Relaxed structures: Zr2InAl

Films of Zr2InAl with (110) faces were cut to different thicknesses. Each has the bulk's composition, and bare surfaces. Indices refer to the conventional cell of the ordered crystal (Pmmm). On the tetragonal axes of the simpler crystal in which Al and In aren't told apart, (110) is of the type {101}. The in-plane lattice was held at the bulk's, and all atoms relaxed.

Zr2InAl (Pmmm), relaxed in PBEsol (Quantum ESPRESSO):
{"group": "Pmmm", "cell": {"a": 3.074, "b": 4.263, "c": 6.111}, "sites": [["Al", "1h", 0.5, 0.5, 0.5], ["In", "1f", 0.5, 0.5, 0], ["Zr", "2q", 0, 0, 0.2576]]}

Zr2InAl (Pmmm), relaxed in SG4 (VASP):
{"group": "Pmmm", "cell": {"a": 3.079, "b": 4.269, "c": 6.123}, "sites": [["Al", "1h", 0.5, 0.5, 0.5], ["In", "1f", 0.5, 0.5, 0], ["Zr", "2q", 0, 0, 0.2575]]}

Zr2InAl (Pmmm), relaxed in AM05 (SIESTA):
{"group": "Pmmm", "cell": {"a": 3.079, "b": 4.271, "c": 6.121}, "sites": [["Al", "1h", 0.5, 0.5, 0.5], ["In", "1f", 0.5, 0.5, 0], ["Zr", "2q", 0, 0, 0.2579]]}

The (110) surface of Zr2InAl (Pmmm), 5.0 Å film, relaxed in r2SCAN (VASP):
8
Lattice="6.1591 0 0 0 5.3158 0 0 0 15.4917" pbc="T T F"
In 0 0.811 6.352
Zr 1.579 3.508 6.549
Zr 4.581 3.508 6.549
Al 3.08 0.769 6.551
Zr 1.579 1.659 8.943
Zr 4.581 1.659 8.943
Al 3.08 4.399 8.941
In 0 4.356 9.139

The (110) surface of Zr2InAl (Pmmm), 5.0 Å film, relaxed in PBEsol (Quantum ESPRESSO):
8
Lattice="6.1113 0 0 0 5.2555 0 0 0 15.4917" pbc="T T F"
In 0 0.797 6.344
Al 3.056 0.763 6.534
Zr 1.565 3.463 6.586
Zr 4.546 3.463 6.586
Zr 1.565 1.645 8.905
Zr 4.546 1.645 8.905
Al 3.056 4.346 8.958
In 0 4.312 9.147

The (110) surface of Zr2InAl (Pmmm), 5.0 Å film, relaxed in SG4 (VASP):
8
Lattice="6.1226 0 0 0 5.2637 0 0 0 15.4917" pbc="T T F"
In 0 0.797 6.348
Al 3.061 0.764 6.541
Zr 1.567 3.469 6.579
Zr 4.555 3.469 6.579
Zr 1.567 1.648 8.912
Zr 4.555 1.648 8.912
Al 3.061 4.353 8.951
In 0 4.32 9.144

The (110) surface of Zr2InAl (Pmmm), 5.0 Å film, relaxed in AM05 (SIESTA):
8
Lattice="6.1212 0 0 0 5.2652 0 0 0 15.4917" pbc="T T F"
In 0 0.8 6.315
Al 3.061 0.768 6.514
Zr 1.568 3.477 6.592
Zr 4.553 3.477 6.592
Zr 1.568 1.641 8.9
Zr 4.553 1.641 8.9
Al 3.061 4.35 8.978
In 0 4.318 9.177

The (110) surface of Zr2InAl (Pmmm), 7.5 Å film, relaxed in r2SCAN (VASP):
12
Lattice="6.1591 0 0 0 5.3158 0 0 0 17.9833" pbc="T T F"
In 0 0.789 6.298
Al 3.08 0.749 6.534
Zr 1.575 3.466 6.553
Zr 4.584 3.466 6.553
Zr 1.572 1.673 8.992
Zr 4.587 1.673 8.992
In 0 4.331 8.992
Al 3.08 4.331 8.992
Al 3.08 2.597 11.45
Zr 1.575 5.195 11.431
Zr 4.584 5.195 11.431
In 0 2.556 11.685

The (110) surface of Zr2InAl (Pmmm), 7.5 Å film, relaxed in PBEsol (Quantum ESPRESSO):
12
Lattice="6.1113 0 0 0 5.2555 0 0 0 17.9833" pbc="T T F"
In 0 0.784 6.333
Al 3.056 0.749 6.543
Zr 1.568 3.427 6.582
Zr 4.544 3.427 6.582
Zr 1.56 1.654 8.992
Zr 4.551 1.654 8.992
In 0 4.282 8.992
Al 3.056 4.282 8.992
Al 3.056 2.558 11.441
Zr 1.568 5.136 11.402
Zr 4.544 5.136 11.402
In 0 2.524 11.65

The (110) surface of Zr2InAl (Pmmm), 7.5 Å film, relaxed in SG4 (VASP):
12
Lattice="6.1226 0 0 0 5.2637 0 0 0 17.9833" pbc="T T F"
In 0 0.788 6.329
Al 3.061 0.755 6.543
Zr 1.569 3.437 6.576
Zr 4.553 3.437 6.576
Zr 1.562 1.656 8.992
Zr 4.561 1.656 8.992
In 0 4.288 8.992
Al 3.061 4.288 8.992
Al 3.061 2.557 11.441
Zr 1.569 5.139 11.407
Zr 4.553 5.139 11.407
In 0 2.525 11.655

The (110) surface of Zr2InAl (Pmmm), 7.5 Å film, relaxed in AM05 (SIESTA):
12
Lattice="6.1212 0 0 0 5.2652 0 0 0 17.9833" pbc="T T F"
In 0 0.785 6.308
Al 3.061 0.753 6.528
Zr 1.573 3.436 6.58
Zr 4.548 3.436 6.58
Zr 1.563 1.657 8.992
Zr 4.558 1.657 8.992
In 0 4.289 8.992
Al 3.061 4.289 8.992
Zr 1.573 5.143 11.403
Zr 4.548 5.143 11.403
Al 3.061 2.56 11.455
In 0 2.529 11.676

The (110) surface of Zr2InAl (Pmmm), 10.0 Å film, relaxed in r2SCAN (VASP):
16
Lattice="6.1591 0 0 0 5.3158 0 0 0 20.475" pbc="T T F"
In 0 0.776 6.28
Al 3.08 0.727 6.529
Zr 1.577 3.442 6.527
Zr 4.582 3.442 6.527
Zr 1.578 1.657 9.003
Zr 4.581 1.657 9.003
In 0 4.328 8.966
Al 3.08 4.317 8.971
In 0 2.512 11.509
Al 3.08 2.522 11.504
Zr 1.578 5.183 11.472
Zr 4.581 5.183 11.472
Al 3.08 0.797 13.946
Zr 1.577 3.398 13.948
Zr 4.582 3.398 13.948
In 0 0.748 14.195

The (110) surface of Zr2InAl (Pmmm), 10.0 Å film, relaxed in PBEsol (Quantum ESPRESSO):
16
Lattice="6.1113 0 0 0 5.2555 0 0 0 20.475" pbc="T T F"
In 0 0.784 6.306
Al 3.056 0.741 6.529
Zr 1.568 3.42 6.575
Zr 4.544 3.42 6.575
Zr 1.566 1.63 9.004
Zr 4.545 1.63 9.004
In 0 4.275 8.991
Al 3.056 4.259 9.001
In 0 2.487 11.484
Al 3.056 2.503 11.474
Zr 1.566 5.133 11.471
Zr 4.545 5.133 11.471
Al 3.056 0.766 13.946
Zr 1.568 3.342 13.9
Zr 4.544 3.342 13.9
In 0 0.723 14.169

The (110) surface of Zr2InAl (Pmmm), 10.0 Å film, relaxed in SG4 (VASP):
16
Lattice="6.1226 0 0 0 5.2637 0 0 0 20.475" pbc="T T F"
In 0 0.782 6.304
Al 3.061 0.739 6.534
Zr 1.569 3.423 6.566
Zr 4.554 3.423 6.566
Zr 1.568 1.635 9.004
Zr 4.554 1.635 9.004
In 0 4.283 8.987
Al 3.061 4.268 8.995
In 0 2.49 11.488
Al 3.061 2.505 11.48
Zr 1.568 5.138 11.471
Zr 4.554 5.138 11.471
Al 3.061 0.77 13.941
Zr 1.569 3.35 13.909
Zr 4.554 3.35 13.909
In 0 0.727 14.171

The (110) surface of Zr2InAl (Pmmm), 10.0 Å film, relaxed in AM05 (SIESTA):
16
Lattice="6.1212 0 0 0 5.2652 0 0 0 20.475" pbc="T T F"
In 0 0.78 6.28
Al 3.061 0.738 6.516
Zr 1.573 3.423 6.572
Zr 4.548 3.423 6.572
Zr 1.57 1.63 9
Zr 4.551 1.63 9
In 0 4.283 8.989
Al 3.061 4.265 9.003
In 0 2.492 11.486
Al 3.061 2.509 11.472
Zr 1.57 5.144 11.475
Zr 4.551 5.144 11.475
Zr 1.573 3.352 13.903
Zr 4.548 3.352 13.903
Al 3.061 0.771 13.959
In 0 0.73 14.195
